Sc4Al2As5Se (P1)

This crystal was built from Sc6As5Se (C2/m) by replacing 33.3% of the Sc by Al in an ordered pattern.

PBEsol: plane-wave DFT, gave the structure
HISS: hybrid DFT, relaxed for itself
MACE-MPA-0: machine-learned potential, relaxed for itself

Computing times, on virtual CPUs of a shared Intel Xeon server
Method | k-points | One run
PBEsol | 6×6×5 | 1.9 min on 2 CPUs
r2SCAN | 6×6×5 | 2.2 min on 2 CPUs
HISS | 6×6×5 | 5.3 min on 8 CPUs
MACE-MPA-0 | n/a | under 1 s on 1 CPU
One run is the wall time to compute the 12-atom cell from scratch, at fixed geometry with those k-points, plus any analysis of its bands, orbitals and charges, which differs between methods.

HISS tends to make a metal's bands too wide and its moments too large, so a GGA is often nearer to measurement. HISS is a doubly range-separated hybrid on PBE, with exact exchange only at middle range. The density of states is a broadened average over interpolated bands, and can be 20% or more from the value at the Fermi level itself.

The crystal is triclinic (P1). Its primitive cell in POSCAR format:
Sc4Al2As5Se
1.0
3.2764 -5.6834 -0.0282
3.3474 5.7242 0.0451
-2.1929 0.0264 6.1778
Sc Al As Se
4 2 5 1
Direct
0.2478 0.2404 0.7459
0.0789 0.4087 0.2465
0.9244 0.5723 0.7498
0.4041 0.0734 0.2405
0.769 0.7752 0.2518
0.5864 0.9568 0.7758
0.9755 0.9843 0.9867
0.6689 0.3494 0.0102
0.3543 0.6683 0.0004
0.8193 0.1459 0.4997
0.1671 0.8251 0.4979
0.5044 0.5003 0.4946

Property | Method and value
Formation energy (eV/atom) | PBEsol gives −1.016, MACE-MPA-0 gives −0.984
Volume per atom (Å³) | PBEsol gives 19.47, HISS gives 19.91, MACE-MPA-0 gives 20.16
Bulk modulus (GPa) | PBEsol gives 81, MACE-MPA-0 gives 72
Density of states within 0.4 eV of E_F (states/eV per atom) | PBEsol gives 0.34, HISS gives 0.26
Shear modulus (GPa) | PBEsol gives 43, MACE-MPA-0 gives 43

It has no band gap in PBEsol. It has none in HISS either.

At 0 K, r2SCAN in a DFT program finds no imaginary vibration at the zone centre. Its PBEsol energy of mixing from Sc6As5Se and Al6As5Se in the C2/m structure is +91 meV/atom.